MnFePb4 (I422)

MnFePb4 was derived from MnFeGe4 (I422; itself made from FeGe2 by substitution) by replacing Ge by Pb.

How was it computed?
Structure relaxed by PBEsol in the program VASP. Also run on that structure: r2SCAN (VASP). Relaxed separately: the machine-learned potential MACE-MPA-0.

Computing times, on virtual CPUs of a shared server
Method | k-points | One run
PBEsol (VASP) | 10×10×10 | 2.1 min on 8 CPUs
r2SCAN (VASP) | 10×10×10 | 4.7 min on 16 CPUs
MACE-MPA-0 | n/a | under 1 s on 1 CPU
One run is the wall time to compute the 6-atom cell from scratch, at fixed geometry with those k-points, plus any analysis of its bands, orbitals and charges, which differs between methods.

The density of states is a broadened average over interpolated bands, and can be 20% or more from the value at the Fermi level itself. The formation energy's elemental references include antiferromagnetic fcc Mn. Bulk MnFePb4 was computed with parallel spins. At its relaxed geometry under PBEsol, the lower of two antiparallel starts ends within 15 meV per magnetic atom, so the true order is left open.

What does the calculation predict?
Property | PBEsol | MACE-MPA-0 | r2SCAN
Formation energy (eV/atom) | 0.266 | 0.272 | n/a
Spin moment per atom (μB) | 0.91 | n/a | 1.04
Volume per atom (Å³) | 21.80 | 23.51 | n/a
Bulk modulus (GPa) | n/a | 53 | n/a
Density of states at E_F (states/eV per atom) | 0.75 | n/a | 0.51

It has no band gap in PBEsol, and the states at the Fermi level are mainly Fe d and Mn d.

What is known of its stability?
At 0 K, MACE-MPA-0 finds it unstable, with imaginary vibration at the zone centre (down to 53i cm⁻¹). In PBEsol it is unstable against its elements.

Where are the atoms?
The crystal is tetragonal (I422). Its primitive cell in fractional coordinates:
a, b, c = 5.601, 5.601, 5.601 Å; α, β, γ = 103.85°, 103.85°, 121.43°
Mn 0 0 0
Fe 0.5 0.5 0
Pb 0.9142 0.4142 0.8285
Pb 0.0858 0.9142 0.5
Pb 0.4142 0.5858 0.5
Pb 0.5858 0.0858 0.1715